Relaxed structures from a DFT study of interstitial K in BN (P63/mmc)

They can include metastable forms and reference structures, such as a clean host or a free molecule. Learned potentials proposed many of the starting structures, and made any amorphous part.

A periodic cell (B100KN100, charge +1), relaxed in r2SCAN+rVV10:
201
Lattice="12.5026 0 0 6.2513 10.8276 0 0 0 13.0573" pbc="T T T"
K 18.698 10.808 0.005
B 6.252 3.609 1.641
N 12.504 7.218 1.623
N 6.252 0.722 1.652
B 5.001 1.444 1.687
B 7.503 1.444 1.692
N 5 2.886 1.657
N 7.505 2.886 1.655
B 3.752 3.608 1.694
B 8.753 3.608 1.689
N 11.254 5.048 1.675
N 13.754 5.048 1.683
N 3.752 5.053 1.664
N 6.252 5.054 1.659
N 8.752 5.052 1.651
B 5.003 5.774 1.699
B 7.502 5.774 1.69
B 10.002 5.773 1.658
B 12.504 5.773 1.659
B 15.005 5.774 1.67
N 9.999 7.22 1.67
N 15.008 7.22 1.687
B 11.252 7.94 1.652
B 13.755 7.94 1.662
N 11.249 9.386 1.669
N 13.758 9.386 1.68
B 12.504 10.107 1.659
N 3.747 0.722 1.792
N 8.757 0.722 1.806
N 2.5 2.883 1.8
N 10.005 2.883 1.802
B 11.251 3.611 1.809
B 13.756 3.611 1.81
N 5.004 7.221 1.811
N 7.5 7.221 1.8
B 8.753 7.937 1.803
B 16.253 7.937 1.819
B 10.005 10.106 1.799
B 15.001 10.106 1.816
B 2.508 1.447 1.934
B 9.995 1.448 1.949
N 12.504 2.885 1.939
B 6.252 7.931 1.948
N 8.751 9.385 1.931
N 16.256 9.384 1.95
N 1.26 0.726 2.177
N 11.243 0.728 2.198
B 12.503 1.468 2.209
N 6.252 9.372 2.194
B 7.524 10.092 2.203
B 17.482 10.092 2.223
B 6.251 0.722 4.935
N 5 1.443 4.94
N 7.5 1.443 4.943
B 5.001 2.887 4.936
B 7.5 2.887 4.937
N 3.75 3.609 4.941
N 6.25 3.609 4.923
N 8.751 3.609 4.94
B 3.75 5.053 4.936
B 6.251 5.052 4.936
B 8.751 5.053 4.933
B 11.251 5.054 4.934
B 13.751 5.054 4.936
N 5 5.774 4.942
N 7.501 5.774 4.94
N 10.001 5.774 4.922
N 12.501 5.774 4.916
N 15.002 5.774 4.927
B 10.002 7.217 4.933
B 12.501 7.218 4.911
B 15.001 7.218 4.937
N 11.251 7.939 4.913
N 13.751 7.94 4.918
B 11.252 9.383 4.933
B 13.751 9.383 4.937
N 12.502 10.105 4.925
B 1.252 0.723 5.044
B 3.752 0.722 4.977
B 8.749 0.722 4.983
B 11.248 0.724 5.046
N 2.501 1.444 5.011
N 9.999 1.445 5.016
N 12.501 1.445 5.041
B 2.501 2.889 4.978
B 10 2.889 4.979
B 12.501 2.891 5.002
N 11.25 3.61 4.969
N 13.752 3.61 4.97
B 4.999 7.216 4.98
B 7.501 7.216 4.979
N 6.25 7.937 5.014
N 8.751 7.939 4.968
N 16.252 7.939 4.973
B 6.25 9.38 5.045
B 8.754 9.381 5.001
B 16.248 9.382 5.006
N 7.502 10.105 5.042
N 10.002 10.105 4.968
N 15.001 10.105 4.974
N 17.501 10.105 5.043
N 1.252 0.724 8.026
N 11.252 0.724 8.025
B 12.503 1.449 8.023
N 6.252 9.384 8.025
B 7.506 10.105 8.024
B 17.501 10.105 8.021
N 3.752 0.723 8.1
N 6.252 0.723 8.149
N 8.752 0.723 8.099
B 2.505 1.447 8.066
B 5.002 1.445 8.138
B 7.501 1.446 8.137
B 9.999 1.448 8.065
N 2.501 2.889 8.099
N 10.002 2.89 8.098
N 12.503 2.891 8.055
B 3.752 3.611 8.134
B 8.752 3.612 8.135
B 11.252 3.613 8.089
B 13.754 3.613 8.09
N 3.751 5.054 8.142
N 8.752 5.055 8.146
N 11.253 5.055 8.128
N 13.753 5.055 8.127
B 5.002 5.774 8.132
B 7.502 5.775 8.134
B 10.002 5.776 8.135
B 12.503 5.777 8.133
B 15.003 5.776 8.132
N 5.001 7.219 8.095
N 7.503 7.219 8.098
N 10.003 7.22 8.13
N 12.503 7.22 8.147
N 15.003 7.219 8.124
B 6.252 7.937 8.064
B 8.753 7.94 8.091
B 11.253 7.941 8.135
B 13.752 7.941 8.131
B 16.252 7.939 8.086
N 8.754 9.384 8.057
N 11.253 9.385 8.131
N 13.753 9.385 8.127
N 16.252 9.384 8.052
B 10.005 10.106 8.092
B 12.503 10.107 8.137
B 15.001 10.107 8.089
N 5.002 2.889 8.155
N 7.502 2.889 8.157
B 6.252 3.611 8.16
N 6.252 5.054 8.152
B 1.271 0.735 10.868
B 11.229 0.736 10.851
N 12.502 1.455 10.883
B 6.251 9.359 10.853
N 7.51 10.101 10.888
N 17.492 10.101 10.866
N 2.498 1.443 11.136
N 10.003 1.444 11.127
B 12.502 2.897 11.127
N 6.251 7.943 11.123
B 8.758 9.381 11.135
B 16.245 9.38 11.114
B 4.998 7.217 11.249
B 3.752 0.722 11.268
B 8.748 0.722 11.259
B 2.501 2.891 11.261
B 10.001 2.891 11.261
N 11.254 3.607 11.268
N 13.75 3.607 11.266
B 7.503 7.218 11.261
N 8.749 7.945 11.275
N 16.254 7.945 11.255
N 9.997 10.107 11.278
N 15.006 10.106 11.263
B 6.251 0.722 11.413
N 4.996 1.443 11.398
N 7.505 1.442 11.397
B 4.999 2.888 11.413
B 7.502 2.888 11.415
N 3.746 3.608 11.389
N 6.251 3.61 11.446
N 8.755 3.608 11.396
B 3.749 5.055 11.399
B 6.251 5.055 11.408
B 8.753 5.055 11.411
B 11.252 5.053 11.38
B 13.751 5.053 11.373
N 5 5.78 11.382
N 7.5 5.78 11.393
N 10.002 5.776 11.419
N 12.502 5.774 11.411
N 15.002 5.776 11.404
B 10.001 7.221 11.384
B 12.502 7.219 11.429
B 15.002 7.22 11.368
N 11.249 7.942 11.42
N 13.754 7.942 11.408
B 11.251 9.385 11.385
B 13.753 9.384 11.377
N 12.502 10.107 11.419

A periodic cell (B48KN48, charge +1), relaxed in HSE06:
97
Lattice="3.7508 -6.4965 6.5286 -7.5016 0 6.5286 -5.001 -8.662 0" pbc="T T T"
B -1.249 -5.053 1.725
N -3.746 -3.612 1.712
N -2.501 -5.777 1.803
B -3.746 -5.052 1.813
N -1.249 -3.607 1.8
B -2.499 -2.89 1.805
B -2.493 -7.215 1.9
N -5 -5.775 1.916
B 0.001 -2.894 1.894
N -2.498 -1.442 1.899
B -3.728 -9.397 2.141
N -3.742 -7.937 2.135
N 0.002 -1.456 2.148
N -6.263 -7.934 2.156
B -5.001 -7.194 2.167
B -1.271 -0.734 2.171
N 1.253 -5.053 4.647
B -4.995 -1.445 4.663
B -3.749 -12.273 4.816
N -2.496 -11.555 4.815
N -8.761 -9.381 4.839
B -8.757 -7.937 4.824
N 0.005 -7.218 4.761
B -0.001 -5.776 4.776
B -6.251 -3.608 4.765
N -5.004 -2.882 4.787
B -2.495 -10.11 4.935
N -1.246 -9.384 4.897
B -1.246 -7.94 4.901
B -7.509 -5.769 4.906
N -1.243 -5.055 4.922
N -6.257 -5.044 4.919
B -3.753 -3.606 4.918
N -4.994 -11.557 4.976
B -7.51 -10.107 4.964
B -5 -10.112 5.032
N -6.257 -9.385 5.037
N -3.746 -9.388 5.03
B -6.26 -7.937 5.033
B -3.748 -7.94 5.039
N -7.514 -7.214 4.97
N -5.005 -7.214 5.042
N -2.495 -7.218 4.995
B -5.004 -5.767 4.99
B -2.497 -5.774 4.973
N -3.751 -5.049 4.975
B -1.248 -3.612 4.962
N -2.501 -2.887 4.965
K 3.688 -6.515 6.527
N -6.257 -7.939 8.048
N -3.748 -7.942 8.012
B -5.004 -7.216 8.011
B -2.492 -7.218 8.027
N -5.006 -5.767 8.021
N -2.494 -5.771 8.021
B -3.75 -5.045 8.023
N -6.249 -12.269 8.097
B -4.998 -11.55 8.143
B -7.503 -11.545 8.091
N -7.508 -10.102 8.123
N -4.999 -10.108 8.078
N -2.493 -10.112 8.136
B -6.253 -9.384 8.073
B -3.746 -9.389 8.063
N -1.238 -7.941 8.097
B -7.506 -7.217 8.136
N -7.506 -5.772 8.145
B -6.258 -5.045 8.113
B -1.242 -5.049 8.103
N -3.757 -3.6 8.078
B -1.243 -9.386 8.154
N 0.009 -5.775 8.241
N -6.256 -3.6 8.236
B -5.002 -2.884 8.231
N -3.747 -12.273 8.279
B -2.499 -11.548 8.293
B -8.751 -9.381 8.259
N -8.758 -7.939 8.266
B 0.003 -7.218 8.254
B -3.756 -13.71 8.415
N -10.004 -10.103 8.389
B -7.48 -14.423 10.915
N -8.752 -13.702 10.918
B -3.749 -7.961 10.879
N -5.011 -7.221 10.881
N -2.489 -7.22 10.927
B -5.023 -5.759 10.891
N -3.75 -9.381 11.131
B -6.26 -7.942 11.121
N -6.255 -13.713 11.185
B -8.753 -12.263 11.167
B -5.004 -10.104 11.232
N -6.251 -9.38 11.232
B -6.253 -12.265 11.263
N -7.504 -11.549 11.261
N -5.006 -11.543 11.346
B -7.503 -10.103 11.321

A periodic cell (B48KN48, net moment 1 μB), relaxed in HSE06:
97
Lattice="3.7508 -6.4965 6.5286 -7.5016 0 6.5286 -5.001 -8.662 0" pbc="T T T"
B -1.253 -5.057 1.713
N -3.747 -3.608 1.704
N -2.505 -5.78 1.789
B -3.755 -5.047 1.803
N -1.248 -3.614 1.782
B -2.5 -2.889 1.788
B -2.496 -7.22 1.89
N -5.003 -5.767 1.901
B 0 -2.89 1.873
N -2.502 -1.445 1.877
B -3.728 -9.396 2.129
N -6.265 -7.939 2.129
N -3.738 -7.942 2.123
B -5.006 -7.191 2.129
N 0.003 -1.461 2.129
B -1.275 -0.727 2.145
N 1.252 -5.049 4.666
B -4.999 -1.446 4.667
B -3.749 -12.27 4.829
N -2.497 -11.551 4.825
N -8.76 -9.383 4.837
B -8.755 -7.939 4.82
N 0.002 -7.212 4.778
B -0.001 -5.77 4.789
B -6.257 -3.616 4.761
N -5.007 -2.883 4.785
B -2.495 -10.108 4.942
N -1.246 -9.381 4.903
B -1.247 -7.936 4.907
B -7.506 -5.776 4.9
N -6.257 -5.052 4.908
N -1.246 -5.052 4.923
B -3.758 -3.606 4.905
N -4.995 -11.556 4.983
B -7.509 -10.107 4.96
B -5.002 -10.11 5.037
N -6.257 -9.388 5.043
N -3.747 -9.389 5.034
B -6.259 -7.94 5.022
B -3.75 -7.94 5.034
N -7.512 -7.219 4.96
N -5.003 -7.219 5.037
N -2.496 -7.215 4.99
B -5.008 -5.774 4.971
B -2.501 -5.771 4.966
N -3.754 -5.05 4.956
B -1.25 -3.608 4.961
N -2.504 -2.888 4.957
K 3.721 -6.497 6.525
N -3.746 -7.937 8.017
B -5.002 -7.218 8.018
B -2.491 -7.215 8.036
N -5.004 -5.77 8.018
N -2.496 -5.768 8.015
B -3.751 -5.046 8.018
N -6.248 -12.269 8.102
B -7.502 -11.548 8.092
N -7.505 -10.105 8.126
N -4.999 -10.108 8.098
N -2.496 -10.103 8.149
B -6.251 -9.384 8.084
B -3.746 -9.383 8.084
N -6.257 -7.94 8.058
N -1.24 -7.938 8.102
B -7.507 -7.219 8.137
N -7.505 -5.775 8.143
B -1.243 -5.05 8.102
B -6.255 -5.048 8.106
N -3.757 -3.6 8.069
B -4.994 -11.551 8.154
B -1.245 -9.382 8.158
B 0.002 -7.218 8.247
N 0.007 -5.773 8.232
N -6.256 -3.605 8.222
B -5.004 -2.887 8.218
N -3.745 -12.274 8.278
B -2.496 -11.539 8.297
B -8.751 -9.386 8.253
N -8.757 -7.944 8.261
B -3.754 -13.71 8.403
N -10.004 -10.107 8.375
B -7.479 -14.429 10.926
N -8.755 -13.694 10.925
B -3.745 -7.965 10.925
N -5.015 -7.216 10.912
N -2.488 -7.217 10.944
B -5.024 -5.762 10.91
B -6.258 -7.936 11.148
N -6.251 -13.712 11.191
B -8.752 -12.265 11.179
B -4.998 -10.11 11.248
N -3.751 -9.389 11.153
B -6.252 -12.268 11.271
N -7.503 -11.543 11.272
B -7.499 -10.099 11.335
N -6.247 -9.375 11.256
N -5.004 -11.548 11.352

A periodic cell (B48KN48, net moment 1 μB), relaxed in HSE06:
97
Lattice="3.7508 -6.4965 6.5286 -7.5016 0 6.5286 -5.001 -8.662 0" pbc="T T T"
N -2.496 -5.775 1.713
B -3.744 -5.048 1.741
B -1.245 -5.047 1.681
N -3.739 -3.606 1.686
B -2.502 -7.22 1.761
N -4.994 -5.766 1.838
N -1.241 -3.608 1.789
B -2.494 -2.874 1.803
N -3.748 -7.939 1.946
B 0.012 -2.88 1.859
B -3.74 -9.396 1.97
B -5.007 -7.199 2.044
N -2.497 -1.442 1.967
N 0.022 -1.46 2.126
N -6.254 -7.911 2.241
B -6.265 -9.395 2.375
N 1.262 -5.05 4.599
N 0.013 -7.214 4.653
B 0.004 -5.77 4.697
B -3.742 -12.269 4.806
N -2.491 -11.549 4.821
N -1.239 -9.378 4.84
B -1.236 -7.934 4.821
B -6.244 -3.605 4.786
N -4.997 -2.879 4.838
B -4.996 -1.438 4.791
B -2.489 -10.102 4.911
N -8.754 -9.38 4.944
B -8.749 -7.936 4.927
N -2.483 -7.215 4.933
B -7.498 -5.77 4.925
B -2.487 -5.771 4.923
N -1.234 -5.051 4.873
N -6.247 -5.044 4.915
N -3.738 -5.045 4.946
B -3.743 -3.601 4.927
B -1.237 -3.606 4.949
N -4.984 -11.553 4.98
B -7.495 -10.1 5.029
N -3.735 -9.381 5.024
B -3.738 -7.934 5.011
N -7.502 -7.212 5.019
N -4.991 -7.21 5.045
B -4.992 -5.766 4.973
N -2.491 -2.884 4.986
B -4.989 -10.105 5.069
B -6.245 -7.937 5.078
N -6.241 -9.383 5.157
K 2.884 -6.766 6.578
N -6.247 -7.938 8.038
N -3.736 -7.939 8.022
B -4.992 -7.216 8.017
N -4.994 -5.767 8.022
B -3.736 -5.049 8.046
N -6.238 -12.27 8.15
B -7.491 -11.549 8.111
N -7.497 -10.105 8.113
N -4.989 -10.104 8.093
N -2.487 -10.104 8.137
B -6.245 -9.384 8.064
B -3.736 -9.385 8.073
N -1.232 -7.937 8.141
B -7.502 -7.217 8.092
B -2.481 -7.218 8.065
N -7.496 -5.771 8.109
N -2.483 -5.772 8.069
B -6.249 -5.042 8.088
N -3.743 -3.607 8.092
B -4.987 -11.547 8.178
B -8.749 -9.384 8.183
B -1.235 -9.381 8.159
N -8.753 -7.941 8.176
B -1.23 -5.052 8.178
N -6.245 -3.601 8.192
B -4.993 -2.884 8.185
N -3.739 -12.264 8.308
B -2.49 -11.541 8.279
N -9.998 -10.105 8.279
B 0.017 -7.223 8.325
N 0.014 -5.77 8.344
B -3.736 -13.7 8.492
N -5.001 -7.221 10.752
B -3.737 -7.953 10.912
B -5.004 -5.755 10.852
B -6.25 -7.944 11
B -7.488 -14.427 11.135
N -8.749 -13.71 11.052
N -3.744 -9.38 11.136
N -2.5 -7.215 11.11
B -8.747 -12.266 11.243
B -4.996 -10.108 11.202
N -6.243 -9.38 11.158
N -6.252 -13.712 11.338
B -6.248 -12.266 11.34
N -7.498 -11.545 11.312
B -7.494 -10.1 11.29
N -4.997 -11.543 11.361

A periodic cell (B48KN48, charge -1, net moment 2 μB), relaxed in HSE06:
97
Lattice="3.7508 -6.4965 6.5286 -7.5016 0 6.5286 -5.001 -8.662 0" pbc="T T T"
B -1.253 -5.053 1.703
N -3.752 -3.61 1.705
N -2.501 -5.777 1.785
B -3.754 -5.048 1.8
N -1.248 -3.61 1.769
B -2.505 -2.889 1.782
B -2.503 -7.219 1.875
N -5.003 -5.762 1.905
B 0 -2.884 1.853
N -2.507 -1.45 1.876
B -3.73 -9.395 2.115
N -6.259 -7.937 2.136
N -3.737 -7.938 2.122
B -5.006 -7.189 2.132
N 0.006 -1.459 2.116
B -1.277 -0.733 2.126
N 1.245 -5.048 4.691
B -5 -1.44 4.655
B -3.753 -12.274 4.848
N -2.499 -11.552 4.838
N -8.76 -9.381 4.823
B -8.752 -7.933 4.806
N 0.002 -7.215 4.799
B -0.001 -5.771 4.813
B -6.253 -3.615 4.757
N -5.005 -2.88 4.776
B -7.51 -10.103 4.944
N -1.25 -9.383 4.916
B -1.245 -7.938 4.925
B -7.503 -5.774 4.897
N -6.254 -5.051 4.907
N -1.25 -5.052 4.939
B -3.758 -3.604 4.898
N -2.505 -2.886 4.95
N -5 -11.555 4.994
B -5.003 -10.109 5.043
B -2.5 -10.112 4.955
N -6.257 -9.387 5.037
B -6.258 -7.939 5.012
N -7.508 -7.216 4.95
N -5.004 -7.217 5.042
N -2.497 -7.218 5.012
B -5.005 -5.772 4.977
B -2.502 -5.774 4.979
N -3.752 -5.048 4.96
B -1.252 -3.609 4.966
N -3.75 -9.388 5.061
B -3.752 -7.94 5.051
K 3.721 -6.485 6.519
N -6.255 -7.939 8.037
N -3.748 -7.94 8.013
B -5 -7.217 8
B -2.494 -7.218 8.046
N -5.003 -5.769 7.985
N -2.495 -5.77 8.022
B -3.749 -5.048 8.01
N -6.247 -12.271 8.111
B -7.5 -11.548 8.089
N -7.503 -10.104 8.113
N -5 -10.109 8.097
B -6.251 -9.383 8.073
B -3.747 -9.385 8.081
N -1.244 -7.94 8.112
B -7.506 -7.219 8.119
N -7.502 -5.773 8.13
B -1.243 -5.054 8.119
B -6.252 -5.046 8.091
N -3.752 -3.602 8.059
B -4.994 -11.552 8.162
N -2.498 -10.105 8.153
B -8.751 -9.385 8.23
B -1.249 -9.382 8.163
N -8.755 -7.941 8.241
N 0.007 -5.776 8.245
N -6.253 -3.604 8.206
B -5 -2.884 8.198
N -3.748 -12.277 8.289
B -2.5 -11.541 8.305
N -9.998 -10.109 8.348
B -0.001 -7.223 8.259
B -3.753 -13.716 8.414
B -7.477 -14.422 10.941
N -8.757 -13.696 10.929
B -3.747 -7.966 10.926
N -5.017 -7.221 10.915
N -2.493 -7.22 10.936
B -5.021 -5.761 10.916
N -6.246 -13.707 11.189
B -8.751 -12.273 11.195
N -3.749 -9.393 11.153
B -6.249 -7.939 11.166
B -6.247 -12.268 11.276
N -7.503 -11.547 11.284
B -7.499 -10.104 11.346
B -4.997 -10.11 11.253
N -6.25 -9.38 11.264
N -5 -11.547 11.352

A periodic cell (B48KN48, charge -3), relaxed in HSE06:
97
Lattice="3.7508 -6.4965 6.5286 -7.5016 0 6.5286 -5.001 -8.662 0" pbc="T T T"
B -1.255 -5.051 1.694
N -3.758 -3.609 1.715
B -2.512 -7.223 1.849
N -2.5 -5.778 1.779
B -3.758 -5.044 1.811
N -1.25 -3.611 1.759
B -2.511 -2.887 1.784
B -0.001 -2.876 1.821
N -5.003 -5.758 1.919
N -2.511 -1.453 1.887
B -3.733 -9.396 2.134
N -6.255 -7.941 2.147
N -3.732 -7.94 2.129
B -5.01 -7.189 2.124
N 0.009 -1.464 2.123
B -1.278 -0.733 2.121
B -5.002 -1.439 4.646
N 1.245 -5.048 4.721
B -6.252 -3.623 4.723
N -8.762 -9.379 4.809
B -8.746 -7.929 4.781
N -0.002 -7.215 4.829
B 0.001 -5.77 4.846
N -5.005 -2.881 4.756
B -3.754 -12.276 4.885
N -2.504 -11.549 4.867
B -7.512 -10.1 4.935
N -1.253 -9.381 4.938
N -7.504 -7.218 4.929
B -7.497 -5.777 4.881
N -6.25 -5.055 4.889
B -3.76 -3.605 4.877
N -2.506 -2.885 4.944
N -5.003 -11.556 5.028
B -2.504 -10.11 4.983
N -6.26 -9.391 5.045
B -6.256 -7.941 4.993
B -1.246 -7.934 4.955
N -5.006 -7.22 5.047
N -2.501 -7.216 5.048
B -5.005 -5.776 4.972
B -2.504 -5.774 4.996
N -1.251 -5.051 4.964
N -3.752 -5.048 4.953
B -1.255 -3.608 4.981
B -5.007 -10.108 5.077
N -3.754 -9.388 5.125
B -3.757 -7.941 5.085
K 3.725 -6.488 6.52
N -5 -5.768 7.922
N -6.25 -7.941 8
N -3.748 -7.937 8.008
B -4.996 -7.215 7.965
N -2.493 -5.767 8.017
B -3.746 -5.05 7.98
N -3.751 -3.603 8.028
N -6.247 -12.272 8.118
B -7.498 -11.55 8.076
N -7.501 -10.107 8.088
N -4.999 -10.11 8.103
B -6.248 -9.384 8.056
B -3.746 -9.381 8.085
N -1.249 -7.938 8.132
B -7.505 -7.223 8.088
B -2.498 -7.216 8.066
N -7.501 -5.777 8.107
B -1.241 -5.057 8.129
B -6.25 -5.046 8.063
B -4.992 -11.552 8.183
N -2.501 -10.102 8.17
B -8.752 -9.387 8.197
B -1.255 -9.378 8.177
N -8.75 -7.942 8.21
N -6.249 -3.607 8.179
B -4.999 -2.881 8.163
N -3.747 -12.275 8.307
B -2.5 -11.534 8.338
N -9.997 -10.108 8.32
B -0.007 -7.227 8.284
N 0.01 -5.778 8.258
B -3.75 -13.716 8.421
B -7.475 -14.422 10.949
N -8.761 -13.691 10.925
B -3.743 -7.967 10.931
N -5.021 -7.217 10.908
N -2.497 -7.216 10.924
B -5.019 -5.759 10.899
N -3.748 -9.397 11.137
N -6.241 -13.703 11.178
B -8.751 -12.28 11.229
B -4.993 -10.112 11.241
B -6.239 -7.934 11.192
B -6.241 -12.268 11.274
N -7.502 -11.545 11.295
N -4.994 -11.547 11.341
N -6.251 -9.38 11.268
B -7.497 -10.104 11.354

A periodic cell (B48KN48, charge -2, net moment 1 μB), relaxed in HSE06:
97
Lattice="3.7508 -6.4965 6.5286 -7.5016 0 6.5286 -5.001 -8.662 0" pbc="T T T"
B -1.256 -5.055 1.699
N -3.75 -3.604 1.711
N -2.506 -5.779 1.78
B -3.758 -5.04 1.813
N -1.25 -3.616 1.766
B -2.502 -2.885 1.779
B 0.001 -2.886 1.834
B -2.507 -7.22 1.86
N -5.003 -5.757 1.919
N -2.499 -1.446 1.881
B -3.736 -9.393 2.115
N -6.262 -7.938 2.143
N -3.738 -7.942 2.113
B -5.006 -7.186 2.102
N 0.006 -1.471 2.123
B -1.269 -0.725 2.144
N 1.248 -5.046 4.707
B -6.255 -3.625 4.727
B -5.005 -1.446 4.66
N -8.764 -9.38 4.826
B -8.754 -7.933 4.802
N 0.002 -7.212 4.809
B 0.003 -5.767 4.827
N -5.006 -2.885 4.767
B -3.752 -12.274 4.872
N -2.502 -11.545 4.856
N -1.246 -9.377 4.925
B -1.245 -7.932 4.933
N -7.507 -7.22 4.943
B -7.5 -5.78 4.889
N -6.252 -5.057 4.892
N -1.249 -5.051 4.948
B -3.76 -3.607 4.889
N -5 -11.555 5.02
B -7.516 -10.104 4.954
B -2.497 -10.107 4.971
B -6.259 -7.944 4.999
N -5.004 -7.224 5.033
N -2.5 -7.215 5.013
B -5.008 -5.78 4.964
B -2.503 -5.771 4.979
N -3.755 -5.05 4.951
B -1.252 -3.607 4.977
N -2.506 -2.886 4.953
B -5.007 -10.11 5.07
N -6.262 -9.392 5.05
N -3.752 -9.392 5.087
B -3.752 -7.944 5.051
K 3.697 -6.494 6.526
N -6.255 -7.945 8.029
N -3.748 -7.935 8.015
B -5.001 -7.217 7.993
N -5.001 -5.77 7.951
N -2.491 -5.769 8.011
B -3.746 -5.052 7.987
N -3.754 -3.605 8.038
N -6.247 -12.272 8.113
B -7.501 -11.553 8.083
N -7.505 -10.109 8.106
N -4.998 -10.108 8.104
B -6.25 -9.388 8.072
B -3.745 -9.378 8.088
N -1.241 -7.935 8.12
B -7.507 -7.225 8.106
B -2.493 -7.216 8.057
N -7.506 -5.781 8.118
B -6.253 -5.053 8.074
B -1.24 -5.054 8.117
B -4.993 -11.55 8.175
N -2.498 -10.095 8.165
B -8.755 -9.39 8.217
B -1.248 -9.375 8.169
N -8.757 -7.947 8.226
N 0.011 -5.775 8.248
N -6.25 -3.615 8.19
B -5.002 -2.886 8.178
N -3.744 -12.268 8.3
B -2.496 -11.527 8.334
N -10.003 -10.111 8.333
B 0.003 -7.221 8.269
B -3.75 -13.707 8.412
B -7.48 -14.421 10.938
N -8.756 -13.686 10.928
B -3.745 -7.966 10.945
N -5.016 -7.216 10.908
N -2.492 -7.214 10.932
B -5.017 -5.758 10.899
N -3.748 -9.396 11.136
N -6.247 -13.705 11.191
B -8.75 -12.272 11.219
B -4.994 -10.113 11.239
B -6.241 -7.934 11.177
B -6.244 -12.267 11.282
N -7.5 -11.542 11.293
N -4.996 -11.548 11.347
N -6.246 -9.377 11.266
B -7.493 -10.102 11.351

A periodic cell (B48KN48, charge +1), relaxed in DD-RSH-CAM:
97
Lattice="3.7508 -6.4965 6.5286 -7.5016 0 6.5286 -5.001 -8.662 0" pbc="T T T"
B -1.251 -5.053 1.731
N -3.745 -3.611 1.725
N -2.502 -5.777 1.803
B -3.748 -5.051 1.813
N -1.247 -3.607 1.799
B -2.498 -2.89 1.806
B -2.494 -7.215 1.89
N -5.001 -5.777 1.904
B 0.002 -2.893 1.886
N -2.495 -1.441 1.889
B -3.727 -9.396 2.127
N -6.261 -7.935 2.124
N -3.744 -7.938 2.108
N 0.002 -1.452 2.118
B -5.001 -7.194 2.151
B -1.272 -0.734 2.157
N 1.253 -5.053 4.66
B -4.997 -1.446 4.672
B -3.749 -12.27 4.81
N -2.495 -11.554 4.806
N -8.76 -9.383 4.829
B -8.755 -7.94 4.813
N 0.004 -7.217 4.765
B -0.002 -5.775 4.779
B -6.253 -3.607 4.768
N -5.005 -2.882 4.791
B -7.507 -10.106 4.946
B -2.495 -10.108 4.918
N -1.245 -9.385 4.881
B -1.246 -7.941 4.891
N -7.513 -7.215 4.942
B -7.507 -5.77 4.888
N -1.245 -5.054 4.913
N -6.257 -5.044 4.904
B -3.753 -3.607 4.911
B -1.249 -3.61 4.947
N -4.995 -11.555 4.951
B -4.999 -10.11 5.005
N -6.255 -9.384 5.008
N -3.746 -9.387 5.002
B -6.258 -7.936 5.006
B -3.747 -7.939 5.016
N -5.003 -7.215 5.018
N -2.494 -7.218 4.977
B -5.005 -5.769 4.973
B -2.499 -5.773 4.961
N -3.752 -5.049 4.964
N -2.502 -2.886 4.95
K 3.703 -6.507 6.528
N -3.746 -7.941 8.037
B -5.003 -7.219 8.035
N -5.005 -5.77 8.049
N -2.497 -5.773 8.05
B -3.752 -5.046 8.049
N -6.25 -12.271 8.11
B -7.503 -11.545 8.106
B -4.999 -11.549 8.148
N -7.507 -10.101 8.133
N -5 -10.107 8.09
B -6.253 -9.382 8.087
B -3.748 -9.388 8.081
N -6.258 -7.938 8.068
N -1.237 -7.942 8.123
B -7.506 -7.215 8.149
B -2.491 -7.219 8.053
B -1.245 -5.051 8.118
B -6.256 -5.048 8.131
N -3.756 -3.601 8.101
N -2.495 -10.111 8.153
B -1.244 -9.387 8.172
N -7.506 -5.77 8.163
N 0.007 -5.773 8.244
N -6.256 -3.603 8.244
B -5.003 -2.885 8.238
N -3.748 -12.274 8.273
B -2.5 -11.548 8.29
B -8.751 -9.38 8.257
N -8.758 -7.938 8.267
B 0.004 -7.216 8.261
B -3.757 -13.709 8.405
N -10.005 -10.103 8.379
B -7.481 -14.423 10.929
N -8.754 -13.705 10.945
B -3.751 -7.963 10.895
N -5.01 -7.219 10.914
B -5.026 -5.758 10.905
N -2.493 -7.221 10.954
N -3.752 -9.379 11.146
B -6.26 -7.941 11.136
N -6.256 -13.716 11.187
B -8.752 -12.263 11.172
B -5.005 -10.106 11.234
N -6.25 -9.379 11.236
B -6.253 -12.267 11.258
N -7.503 -11.55 11.258
N -5.006 -11.545 11.332
B -7.501 -10.104 11.316
